Relaxed structures: SnO2

One point defect at a time was put into SnO2: Sn vacancy; O interstitial. The perfect cell has 30 atoms. Its lattice was held, and the atoms relaxed.

A neutral Sn vacancy in SnO2 (I41/amd), 30-atom cell, spin-polarized, relaxed in r2SCAN (VASP):
{"group": "I-4", "cell": {"a": 8.955, "c": 10.228}, "sites": [["O", "4e", 0, 0, 0.2561], ["O", "4f", 0, 0.5, 0.0463], ["O", "8g", 0.086, 0.706, 0.2946], ["O", "8g", 0.0976, 0.7097, 0.7081], ["O", "8g", 0.1, 0.2054, 0.956], ["O", "8g", 0.107, 0.2087, 0.5481], ["Sn", "2c", 0, 0.5, 0.25], ["Sn", "8g", 0.0951, 0.7031, 0.5006], ["Sn", "8g", 0.1063, 0.2029, 0.756]]}

A neutral Sn vacancy in SnO2 (I41/amd), 30-atom cell, spin-polarized, relaxed in PBEsol (VASP):
{"group": "I-4", "cell": {"a": 8.977, "c": 10.264}, "sites": [["O", "4e", 0, 0, 0.2646], ["O", "4f", 0, 0.5, 0.0466], ["O", "8g", 0.0894, 0.7043, 0.2958], ["O", "8g", 0.0992, 0.2038, 0.9562], ["O", "8g", 0.1003, 0.7073, 0.7072], ["O", "8g", 0.1069, 0.211, 0.5487], ["Sn", "2c", 0, 0.5, 0.25], ["Sn", "8g", 0.0969, 0.703, 0.5008], ["Sn", "8g", 0.1024, 0.1984, 0.7567]]}

A neutral O interstitial in SnO2 (I41/amd), 30-atom cell, relaxed in r2SCAN (VASP):
31
Lattice="-2.0024 6.0072 5.1141 -6.0072 -2.0024 5.1141 6.0072 2.0024 5.1141" pbc="T T T"
O -0.131 -0.015 2.055
Sn -0.07 1.972 2.483
O -0.062 1.991 4.524
O 3.95 1.983 4.613
Sn 1.926 2.005 5.027
Sn -2.031 2.005 5.084
O -2.045 0.007 5.557
O -2.027 3.987 5.599
O 2.153 3.987 5.612
O 0.95 2.107 6.86
O -6.028 1.957 7.165
O -1.989 2 7.188
Sn -2.025 0.015 7.648
O 2.192 1.951 7.732
Sn -2.017 3.996 7.673
Sn 1.951 4.07 7.673
O -4.049 -0.013 8.078
O 3.945 4.07 8.112
O -4.01 3.899 8.169
O -0.035 4.213 8.171
O -6.021 3.854 9.812
O -2.006 4.062 9.761
O 1.974 4.07 9.761
Sn -4.005 3.994 10.231
Sn -0.011 4.045 10.224
Sn 3.959 7.979 10.216
O -0.015 1.994 10.633
O 0.049 6.052 10.789
O -4.038 4.038 12.288
Sn -0.014 5.891 12.849
O -2.022 5.9 13.277

A neutral O interstitial in SnO2 (I41/amd), 30-atom cell, relaxed in PBEsol (VASP):
31
Lattice="-2.0073 6.022 5.1322 -6.022 -2.0073 5.1322 6.022 2.0073 5.1322" pbc="T T T"
O -0.141 -0.016 2.053
Sn -0.073 1.972 2.494
O -0.064 1.997 4.54
O 3.96 1.985 4.619
Sn 1.933 2.012 5.045
Sn -2.041 2.01 5.1
O -2.061 0.006 5.583
O -2.038 3.997 5.623
O 2.184 4 5.632
O 0.976 2.141 6.894
O -1.993 2.005 7.203
Sn -2.033 0.015 7.674
Sn -2.023 4.006 7.698
Sn 1.952 4.077 7.693
O 2.198 1.937 7.772
O -4.062 -0.014 8.114
O 3.952 4.075 8.147
O -4.017 3.901 8.206
O -0.038 4.238 8.202
O -6.036 3.84 9.845
O -2.01 4.08 9.785
O 1.975 4.086 9.782
Sn 3.968 8.001 10.25
Sn -4.013 4.004 10.267
Sn -0.013 4.058 10.258
O -0.012 2 10.679
O 0.045 6.07 10.839
O -4.045 4.047 12.325
O -0.027 3.965 12.314
Sn -0.011 5.893 12.901
O -2.027 5.925 13.325
